Relaxed structures: Zn2P2O7

In Zn2P2O7 at 3 GPa, every Zn atom was replaced by Mn or Cd. Each began in the structure of Zn2P2O7, and the atoms and the lattice relaxed at 3 GPa within its symmetry.

Zn2P2O7 (C2/m), at 3 GPa, relaxed in r2SCAN (VASP):
{"group": "C2/m", "cell": {"a": 6.492, "b": 8.21, "c": 4.477, "beta": 104.19}, "sites": [["O", "2a", 0, 0, 0], ["O", "4i", 0.1178, 0.5, 0.7855], ["O", "8j", 0.2251, 0.1536, 0.7225], ["P", "4i", 0.2177, 0, 0.9081], ["Zn", "4h", 0, 0.3083, 0.5]]}

Mn2P2O7 (C2/m), at 3 GPa, spin-polarized, relaxed in r2SCAN (VASP):
{"group": "C2/m", "cell": {"a": 6.575, "b": 8.492, "c": 4.507, "beta": 102.4}, "sites": [["Mn", "4h", 0, 0.3076, 0.5], ["O", "2a", 0, 0, 0], ["O", "4i", 0.1254, 0.5, 0.79], ["O", "8j", 0.2278, 0.1486, 0.7255], ["P", "4i", 0.2182, 0, 0.9096]]}

Mn2P2O7 (C2/m), at 3 GPa, spin-polarized, relaxed in PBE (VASP):
{"group": "C2/m", "cell": {"a": 6.649, "b": 8.571, "c": 4.554, "beta": 102.78}, "sites": [["Mn", "4h", 0, 0.308, 0.5], ["O", "2a", 0, 0, 0], ["O", "4i", 0.1248, 0.5, 0.7901], ["O", "8j", 0.2261, 0.1488, 0.7244], ["P", "4i", 0.2172, 0, 0.9085]]}

Cd2P2O7 (C2/m), at 3 GPa, relaxed in r2SCAN (VASP):
{"group": "C2/m", "cell": {"a": 6.785, "b": 8.837, "c": 4.568, "beta": 100.97}, "sites": [["Cd", "4h", 0, 0.305, 0.5], ["O", "2a", 0, 0, 0], ["O", "4i", 0.1361, 0.5, 0.7946], ["O", "8j", 0.2277, 0.1434, 0.7353], ["P", "4i", 0.2149, 0, 0.9141]]}

Cd2P2O7 (C2/m), at 3 GPa, relaxed in PBE (VASP):
{"group": "C2/m", "cell": {"a": 6.868, "b": 8.949, "c": 4.618, "beta": 101.26}, "sites": [["Cd", "4h", 0, 0.3058, 0.5], ["O", "2a", 0, 0, 0], ["O", "4i", 0.136, 0.5, 0.7956], ["O", "8j", 0.2261, 0.1432, 0.7347], ["P", "4i", 0.2137, 0, 0.9129]]}
